Relaxed structures: Cu2HgSnTe4

In Cu2HgSnTe4, one Sn atom in 4 was replaced by Sc or Rh. All runs used one cell of 32 atoms, in which the atoms and the lattice relaxed.

Sc substituting for Sn in Cu2HgSnTe4 (I-42m), 1 in 4, relaxed in r2SCAN:
{"group": "I-4m2", "cell": {"a": 8.795, "c": 24.982}, "sites": [["Cu", "16j", 0.2472, 0.2488, 0.1251], ["Hg", "4e", 0, 0, 0.2523], ["Hg", "4f", 0, 0.5, 0.0035], ["Sc", "2b", 0, 0, 0.5], ["Sn", "2a", 0, 0, 0], ["Sn", "2c", 0, 0.5, 0.25], ["Sn", "2d", 0, 0.5, 0.75], ["Te", "8i", 0, 0.2444, 0.4285], ["Te", "8i", 0, 0.2488, 0.9295], ["Te", "8i", 0, 0.2491, 0.1805], ["Te", "8i", 0, 0.2546, 0.6779]]}

Sc substituting for Sn in Cu2HgSnTe4 (I-42m), 1 in 4, relaxed in PBEsol:
{"group": "I-4m2", "cell": {"a": 8.71, "c": 24.766}, "sites": [["Cu", "16j", 0.2472, 0.249, 0.1251], ["Hg", "4e", 0, 0, 0.2523], ["Hg", "4f", 0, 0.5, 0.0031], ["Sc", "2b", 0, 0, 0.5], ["Sn", "2a", 0, 0, 0], ["Sn", "2c", 0, 0.5, 0.25], ["Sn", "2d", 0, 0.5, 0.75], ["Te", "8i", 0, 0.2449, 0.4282], ["Te", "8i", 0, 0.2473, 0.1798], ["Te", "8i", 0, 0.2506, 0.9288], ["Te", "8i", 0, 0.2529, 0.6772]]}

Sc substituting for Sn in Cu2HgSnTe4 (I-42m), 1 in 4, relaxed in r2SCAN+D3(BJ)-ATM:
{"group": "I-4m2", "cell": {"a": 8.749, "c": 24.877}, "sites": [["Cu", "16j", 0.2471, 0.2487, 0.1251], ["Hg", "4e", 0, 0, 0.2525], ["Hg", "4f", 0, 0.5, 0.0034], ["Sc", "2b", 0, 0, 0.5], ["Sn", "2a", 0, 0, 0], ["Sn", "2c", 0, 0.5, 0.25], ["Sn", "2d", 0, 0.5, 0.75], ["Te", "8i", 0, 0.2445, 0.4284], ["Te", "8i", 0, 0.2487, 0.1805], ["Te", "8i", 0, 0.249, 0.9295], ["Te", "8i", 0, 0.2545, 0.6778]]}

Rh substituting for Sn in Cu2HgSnTe4 (I-42m), 1 in 4, relaxed in r2SCAN:
{"group": "I-4m2", "cell": {"a": 8.819, "c": 24.279}, "sites": [["Cu", "16j", 0.2451, 0.2468, 0.3777], ["Hg", "4e", 0, 0, 0.2455], ["Hg", "4f", 0, 0.5, 0.0078], ["Rh", "2b", 0, 0, 0.5], ["Sn", "2a", 0, 0, 0], ["Sn", "2c", 0, 0.5, 0.25], ["Sn", "2d", 0, 0.5, 0.75], ["Te", "8i", 0, 0.2253, 0.4344], ["Te", "8i", 0, 0.2483, 0.6794], ["Te", "8i", 0, 0.2521, 0.93], ["Te", "8i", 0, 0.2572, 0.1748]]}

Rh substituting for Sn in Cu2HgSnTe4 (I-42m), 1 in 4, relaxed in PBEsol:
{"group": "I-4m2", "cell": {"a": 8.741, "c": 24.049}, "sites": [["Cu", "16j", 0.2452, 0.2468, 0.3777], ["Hg", "4e", 0, 0, 0.2455], ["Hg", "4f", 0, 0.5, 0.0074], ["Rh", "2b", 0, 0, 0.5], ["Sn", "2a", 0, 0, 0], ["Sn", "2c", 0, 0.5, 0.25], ["Sn", "2d", 0, 0.5, 0.75], ["Te", "8i", 0, 0.2253, 0.4343], ["Te", "8i", 0, 0.246, 0.6787], ["Te", "8i", 0, 0.2543, 0.9294], ["Te", "8i", 0, 0.2554, 0.1741]]}

Rh substituting for Sn in Cu2HgSnTe4 (I-42m), 1 in 4, relaxed in r2SCAN+D3(BJ)-ATM:
{"group": "I-4m2", "cell": {"a": 8.778, "c": 24.157}, "sites": [["Cu", "16j", 0.2453, 0.2468, 0.3777], ["Hg", "4e", 0, 0, 0.2454], ["Hg", "4f", 0, 0.5, 0.008], ["Rh", "2b", 0, 0, 0.5], ["Sn", "2a", 0, 0, 0], ["Sn", "2c", 0, 0.5, 0.25], ["Sn", "2d", 0, 0.5, 0.75], ["Te", "8i", 0, 0.2254, 0.4343], ["Te", "8i", 0, 0.248, 0.6794], ["Te", "8i", 0, 0.2526, 0.9301], ["Te", "8i", 0, 0.257, 0.1748]]}
